Relaxed structures: W2SSe3

In W2SSe3, every W atom was replaced by Nb, Mo, Sn or Re. Each began in the structure of W2SSe3, and the atoms and the lattice relaxed within its symmetry.

Sn2SSe3 (P-6m2), held on the lattice of W2SSe3, relaxed in PBE+D3(BJ):
{"group": "P-6m2", "cell": {"a": 3.246, "c": 25.259}, "sites": [["S", "2g", 0, 0, 0.1757], ["Se", "2g", 0, 0, 0.335], ["Se", "2h", "1/3", "2/3", 0.0829], ["Se", "2h", "1/3", "2/3", 0.4124], ["Sn", "1a", 0, 0, 0], ["Sn", "1b", 0, 0, 0.5], ["Sn", "2h", "1/3", "2/3", 0.2429]]}
